Relaxed structures: YSnF7

In YSnF7, one Y atom in 4 was replaced by La or Er. All runs used one cell of 36 atoms, in which the atoms and the lattice relaxed.

YSnF7 (P21), relaxed in PBEsol (our DFT code):
{"group": "P2_1", "cell": {"a": 5.945, "b": 5.737, "c": 8.149, "beta": 103.26}, "sites": [["F", "2a", 0.003, 0.2478, 0.0017], ["F", "2a", 0.0783, 0.2417, 0.7012], ["F", "2a", 0.0855, 0.7373, 0.7019], ["F", "2a", 0.2766, 0.9938, 0.48], ["F", "2a", 0.3696, 0.9935, 0.974], ["F", "2a", 0.4355, 0.2584, 0.2586], ["F", "2a", 0.4394, 0.7324, 0.2582], ["Sn", "2a", 0.315, 0.993, 0.7266], ["Y", "2a", 0.1539, 0.9938, 0.19]]}

YSnF7 (P21), relaxed in HSE06 (our DFT code):
{"group": "P2_1", "cell": {"a": 5.966, "b": 5.75, "c": 8.187, "beta": 103.39}, "sites": [["F", "2a", 0.0031, 0.2476, 0.0015], ["F", "2a", 0.0825, 0.2407, 0.703], ["F", "2a", 0.087, 0.7409, 0.7033], ["F", "2a", 0.2757, 0.9937, 0.4815], ["F", "2a", 0.3683, 0.9931, 0.9708], ["F", "2a", 0.4375, 0.2585, 0.2588], ["F", "2a", 0.4393, 0.7302, 0.2581], ["Sn", "2a", 0.3162, 0.9931, 0.7261], ["Y", "2a", 0.1537, 0.9938, 0.1904]]}

YSnF7 (P21), relaxed in HISS (our DFT code):
{"group": "P2_1", "cell": {"a": 5.941, "b": 5.738, "c": 8.15, "beta": 103.22}, "sites": [["F", "2a", 0.0037, 0.2481, 0.0018], ["F", "2a", 0.0819, 0.2396, 0.703], ["F", "2a", 0.0864, 0.742, 0.7032], ["F", "2a", 0.2756, 0.9937, 0.4816], ["F", "2a", 0.3665, 0.993, 0.9705], ["F", "2a", 0.4393, 0.259, 0.2589], ["F", "2a", 0.441, 0.7295, 0.2581], ["Sn", "2a", 0.3153, 0.9931, 0.726], ["Y", "2a", 0.155, 0.9939, 0.1909]]}

YSnF7 (P21), relaxed in LDA (CP2K):
{"group": "P2_1", "cell": {"a": 5.85, "b": 5.649, "c": 8.006, "beta": 103.27}, "sites": [["F", "2a", 0.0034, 0.2476, 0.0017], ["F", "2a", 0.0757, 0.2434, 0.6977], ["F", "2a", 0.0802, 0.7381, 0.6978], ["F", "2a", 0.2803, 0.9933, 0.4788], ["F", "2a", 0.3698, 0.993, 0.9754], ["F", "2a", 0.4378, 0.2564, 0.2583], ["F", "2a", 0.4407, 0.7333, 0.2576], ["Sn", "2a", 0.3127, 0.993, 0.7263], ["Y", "2a", 0.1554, 0.9936, 0.191]]}

La substituting for Y in YSnF7 (P21), 1 in 4, relaxed in PBEsol (our DFT code):
36
Lattice="6.0064 5.8024 -0.0071 6.0042 -5.8001 -0.0077 -4.1235 -0.0012 -8.0049" pbc="T T T"
F 5.623 -0.066 -7.783
F -0.382 -0.016 -7.781
La 2.43 -2.938 -6.518
Y 2.447 2.865 -6.512
F 4.032 1.329 -5.973
F 3.973 4.458 -5.98
F 4.144 -4.41 -5.873
F 4.071 -1.399 -5.868
Sn -0.521 -0.04 -5.816
Sn 5.484 -0.044 -5.819
F 6.835 -1.501 -5.652
F 0.717 -1.545 -5.584
F 0.909 1.335 -5.635
F 6.814 1.373 -5.57
F 2.628 2.872 -4.214
F 2.666 -2.933 -4.074
F -0.749 -0.065 -3.846
F 5.258 -0.019 -3.848
F 7.016 -1.501 -2.42
F 1.029 1.407 -2.424
F 7.108 1.404 -2.353
F 1.091 -1.494 -2.349
Sn 2.368 2.861 -2.263
Sn 2.443 -2.94 -2.13
F 3.817 1.492 -2.129
F 3.818 4.229 -2.117
F 3.881 -4.317 -2.013
F 3.889 -1.57 -1.997
Y -0.585 -0.107 -1.561
Y 5.421 0.036 -1.563
F 8.274 -2.942 -0.308
F 8.282 2.862 -0.178
F 6.003 -4.509 -0.064
F 5.936 1.513 -0.064
F 6.052 -1.295 -0.019
F 5.981 4.28 -0.033

La substituting for Y in YSnF7 (P21), 1 in 4, relaxed in HSE06 (our DFT code):
36
Lattice="6.0302 5.8179 -0.0149 6.0277 -5.8153 -0.0155 -4.1293 -0.0013 -8.035" pbc="T T T"
F 5.65 -0.065 -7.796
F -0.377 -0.018 -7.787
La 2.45 -2.947 -6.548
Y 2.463 2.873 -6.541
F 4.067 1.332 -5.998
F 4.005 4.473 -6.005
F 4.169 -4.437 -5.901
F 4.092 -1.385 -5.896
Sn -0.523 -0.042 -5.835
Sn 5.504 -0.043 -5.846
F 6.847 -1.495 -5.696
F 0.901 1.325 -5.67
F 0.717 -1.536 -5.63
F 6.841 1.36 -5.624
F 2.635 2.881 -4.225
F 2.672 -2.94 -4.08
F -0.734 -0.07 -3.873
F 5.296 -0.015 -3.883
F 7.071 -1.515 -2.433
F 1.056 1.425 -2.43
F 7.15 1.426 -2.357
F 1.113 -1.511 -2.343
Sn 2.391 2.869 -2.28
Sn 2.465 -2.948 -2.145
F 3.832 1.505 -2.144
F 3.836 4.229 -2.131
F 3.89 -4.324 -2.031
F 3.901 -1.581 -2.014
Y -0.582 -0.108 -1.571
Y 5.447 0.038 -1.58
F 8.302 -2.95 -0.344
F 8.312 2.87 -0.213
F 6.021 -4.516 -0.084
F 5.959 1.514 -0.067
F 6.07 -1.304 -0.039
F 6.004 4.296 -0.036

La substituting for Y in YSnF7 (P21), 1 in 4, relaxed in HISS (our DFT code):
36
Lattice="6.0061 5.8063 -0.0041 6.004 -5.804 -0.0052 -4.127 -0.0015 -8.0134" pbc="T T T"
F 5.629 -0.066 -7.757
F -0.375 -0.022 -7.758
La 2.434 -2.941 -6.514
Y 2.448 2.867 -6.51
F 4.049 1.322 -5.971
F 3.99 4.467 -5.977
F 4.156 -4.431 -5.879
F 4.082 -1.384 -5.87
Sn -0.526 -0.043 -5.815
Sn 5.478 -0.044 -5.815
F 6.818 -1.484 -5.663
F 0.894 1.313 -5.651
F 0.705 -1.528 -5.605
F 6.804 1.352 -5.59
F 2.613 2.874 -4.205
F 2.657 -2.935 -4.058
F -0.74 -0.067 -3.863
F 5.268 -0.017 -3.862
F 7.03 -1.521 -2.41
F 1.042 1.426 -2.419
F 1.101 -1.517 -2.333
F 7.116 1.428 -2.336
Sn 2.372 2.862 -2.27
Sn 2.445 -2.943 -2.132
F 3.801 1.504 -2.135
F 3.804 4.218 -2.121
F 3.86 -4.312 -2.014
F 3.871 -1.583 -1.995
Y -0.59 -0.107 -1.569
Y 5.415 0.037 -1.567
F 8.261 -2.946 -0.335
F 8.267 2.862 -0.199
F 5.995 -4.504 -0.074
F 5.927 1.52 -0.061
F 6.058 -1.29 -0.02
F 5.985 4.292 -0.024

Er substituting for Y in YSnF7 (P21), 1 in 4, spin-polarized, relaxed in PBEsol (our DFT code):
36
Lattice="5.942 5.736 -0.0049 5.942 -5.736 -0.0051 -4.0832 -0.0002 -7.925" pbc="T T T"
F 1.864 -1.472 -7.926
F 1.877 4.294 -7.912
F -0.384 -0.04 -7.723
F 5.558 -0.034 -7.729
Er 2.416 -2.905 -6.421
Y 2.42 2.832 -6.421
F 3.979 -4.411 -5.893
F 3.956 -1.379 -5.892
F 3.996 1.34 -5.881
F 3.974 4.341 -5.878
Sn -0.521 -0.039 -5.761
Sn 5.42 -0.041 -5.766
F 0.811 -1.496 -5.567
F 6.734 -1.511 -5.57
F 0.829 1.396 -5.559
F 6.788 1.381 -5.569
F 2.612 -2.903 -4.128
F 2.611 2.833 -4.121
F -0.753 -0.035 -3.805
F 5.189 -0.038 -3.81
F 1.02 -1.478 -2.371
F 6.972 -1.474 -2.375
F 1.063 1.362 -2.366
F 6.995 1.367 -2.372
Sn 2.378 -2.907 -2.171
Sn 2.381 2.828 -2.163
F 3.83 -4.258 -2.058
F 3.81 -1.535 -2.054
F 3.837 1.481 -2.047
F 3.817 4.197 -2.043
Y -0.56 -0.031 -1.504
Y 5.382 -0.041 -1.509
F 8.182 -2.905 -0.205
F 8.186 2.831 -0.214
F 5.924 -4.3 -0.024
F 5.938 1.407 -0.01
